Monoclinic SnPt3S3Se3Te2 from first principles

This crystal was derived from Pt4S3Se3Te2 (Pm; itself made from PtSe2 by substitution) by replacing 25% of the Pt by Sn in an ordered pattern.

How was it computed?
PBEsol: plane-wave DFT (VASP), gave the structure
MACE-MPA-0: machine-learned potential, relaxed for itself
r2SCAN: meta-GGA DFT (VASP), at the PBEsol geometry

Computing times, on virtual CPUs of a shared server
Method | k-points | One run
PBEsol (VASP) | 6×8×2 | 2.3 min on 4 CPUs
r2SCAN (VASP) | 6×8×2 | 4.8 min on 4 CPUs
MACE-MPA-0 | n/a | under 1 s on 1 CPU
One run is the wall time to compute the 12-atom cell from scratch, at fixed geometry with those k-points, plus any analysis of its bands, orbitals and charges, which differs between methods.

The density of states is a broadened average over interpolated bands, and can be 20% or more from the value at the Fermi level itself. The formation energy's elemental references include the S8 molecule.

Where are the atoms?
The crystal is monoclinic (Pm). Its primitive cell in extended XYZ format, in Å:
12
Lattice="0 5.6033 -0.0291 3.7274 0 0 0 -0.0415 -13.0188" pbc="T T T"
S 0 1.026 -10.554
S 1.864 1.102 -7.676
S 1.864 4.621 -5.506
Se 1.864 3.876 -11.69
Se 0 4.126 -8.589
Se 0 1.574 -4.548
Te 0 4.231 -2.518
Te 1.864 1.678 -1.177
Sn 0 5.421 -12.861
Pt 1.864 5.387 -9.682
Pt 0 0.059 -6.567
Pt 1.864 0.249 -3.429

What does the calculation predict?
Method | Formation energy (eV/atom) | Volume per atom (Å³) | Bulk modulus (GPa) | Density of states within 0.4 eV of E_F (states/eV per atom)
PBEsol | −0.348 | 22.66 | n/a | 0.19
MACE-MPA-0 | −0.327 | 25.51 | 28 | n/a
r2SCAN | n/a | n/a | n/a | 0.14

It has no band gap in PBEsol.

What is known of its stability?
At 0 K, MACE-MPA-0 finds no imaginary vibration in a supercell of 48 atoms.